Relaxed structures: MnCoF4

In MnCoF4, one F atom in 16 (next to 2 Co and 1 Mn) was replaced by O, S or Cl. All runs used one cell of 24 atoms, in which the atoms and the lattice relaxed.

O substituting for F (next to 2 Co and 1 Mn) in MnCoF4 (Cmm2), 1 in 16, spin-polarized, relaxed in PBE (VASP):
24
Lattice="0 -0.0195 6.4951 -6.8376 0 0 0 -6.7138 0.0203" pbc="T T T"
F 0 -4.612 0.033
Mn -3.419 -3.183 0.025
F 0 -2.054 0.028
O -3.419 -1.291 0.012
Co -3.419 -0.194 1.459
F -4.796 -3.348 1.627
F -2.041 -3.348 1.627
Co 0 -3.34 1.632
F -5.46 -6.716 1.667
F -1.377 -6.716 1.667
F -3.419 -5.561 3.209
F -3.419 -1.388 3.246
Mn 0 -6.705 3.251
F 0 -4.624 3.279
Mn -3.419 -3.487 3.255
F 0 -2.075 3.287
F -5.449 -6.695 4.895
F -1.389 -6.695 4.895
F -4.791 -3.358 4.927
F -2.047 -3.358 4.927
Co 0 -3.355 4.892
Co -3.419 -0.117 4.886
Mn 0 -6.707 6.503
F -3.419 -5.278 6.501

S substituting for F (next to 2 Co and 1 Mn) in MnCoF4 (Cmm2), 1 in 16, spin-polarized, relaxed in PBE (VASP):
24
Lattice="0 -0.0212 6.5793 -6.8187 0 0 0 -6.9657 0.0227" pbc="T T T"
Mn 0 -6.912 0.029
F 0 -4.76 0.03
Mn -3.409 -3.62 0.019
F 0 -2.122 0.026
Co -3.409 -0.084 1.634
F -5.486 -6.861 1.727
F -1.332 -6.861 1.727
F -4.771 -3.599 1.66
F -2.048 -3.599 1.66
Co 0 -3.457 1.653
Mn 0 -6.902 3.313
F -3.409 -5.688 3.259
F 0 -4.744 3.32
Mn -3.409 -3.53 3.298
F 0 -2.139 3.32
F -3.409 -1.394 3.316
Co -3.409 -0.017 4.848
F -5.464 -6.873 4.935
F -1.355 -6.873 4.935
Co 0 -3.467 4.945
F -4.774 -3.622 4.961
F -2.044 -3.622 4.961
F -3.409 -5.598 6.539
S -3.409 -1.412 6.575

Cl substituting for F (next to 2 Co and 1 Mn) in MnCoF4 (Cmm2), 1 in 16, spin-polarized, relaxed in PBE (VASP):
24
Lattice="0 0.0075 6.6014 -6.8143 0 0 0 -7.063 -0.0081" pbc="T T T"
F -3.407 -5.788 0.01
F 0 -2.162 0.001
Cl -3.407 -1.45 0.024
Co 0 -3.511 1.631
F -5.463 -6.964 1.68
Co -3.407 -6.999 1.719
F -1.351 -6.964 1.68
F -4.783 -3.64 1.672
F -2.032 -3.64 1.672
Mn 0 -6.998 3.285
F -3.407 -5.676 3.314
F 0 -4.821 3.302
Mn -3.407 -3.49 3.266
F 0 -2.155 3.301
F -3.407 -1.317 3.314
F -5.462 -6.968 4.933
Co -3.407 -7.012 4.856
F -1.352 -6.968 4.933
F -4.778 -3.622 4.919
F -2.036 -3.622 4.919
Co 0 -3.505 4.919
Mn 0 -7.019 6.585
F 0 -4.836 6.595
Mn -3.407 -3.79 6.558
